Computed properties of GaPOSe2S (P1)

GaPOSe2S was modelled from GaPOS3 (P1) by replacing 66.7% of the S by Se in an ordered pattern.

How was it computed?
Our DFT code relaxed the cell in r2SCAN, with our DFT code's soft PAW datasets, plane waves to 500 eV, Gaussian smearing of 0.02 eV. That geometry also served for the hybrid HSE06 (VASP). A copy was also relaxed with PBEsol (our DFT code).

Computing times, on virtual CPUs of a shared AMD EPYC server
Method | k-points | One run
r2SCAN (our DFT code) | 6×6×7 | 2.4 min on 1 CPU
PBEsol (our DFT code) | 6×6×7 | 85 s on 1 CPU
r2SCAN+D3(BJ) (our DFT code) | 6×6×7 | 94 s on 1 CPU
TASK (VASP) | 6×6×7 | not given
HSE06 (VASP) | 3×3×4 | not given
One run is the wall time to compute the 6-atom cell from scratch, at fixed geometry with those k-points, plus any analysis of its bands, orbitals and charges, which differs between methods.

The formation energy's elemental references include orthorhombic P and the S8 molecule.

Where are the atoms?
data_GaPOSe2S
_symmetry_space_group_name_H-M 'P1'
_symmetry_Int_Tables_number 1
_cell_length_a 5.283
_cell_length_b 5.839
_cell_length_c 5.921
_cell_angle_alpha 60.75
_cell_angle_beta 63.94
_cell_angle_gamma 65.44
loop_
_atom_site_label
_atom_site_fract_x
_atom_site_fract_y
_atom_site_fract_z
O1 0.1396 0.2399 0.0234
P1 0.2355 0.2337 0.2384
Se1 0.853 0.1847 0.6075
S1 0.5779 0.915 0.345
Se2 0.3881 0.5934 0.0996
Ga1 0.0014 0.9976 0.0018

What does the calculation predict?
Property | r2SCAN | HSE06 | PBEsol
Band gap (eV) | 2.58 | 3.28 | 2.05
Formation energy (eV/atom) | −0.819 | n/a | −0.718
Volume per atom (Å³) | 23.06 | n/a | 22.29
Mean static permittivity | 7.8 | n/a | 8.9
Bulk modulus (GPa) | n/a | n/a | 24

In r2SCAN the gap is nearly direct; the valence edge is mainly Se p.

What is known of its stability?
At 0 K, r2SCAN finds no imaginary vibration at the zone centre, though the machine-learned potential MACE-MPA-0 finds a vibration that is very soft or unstable.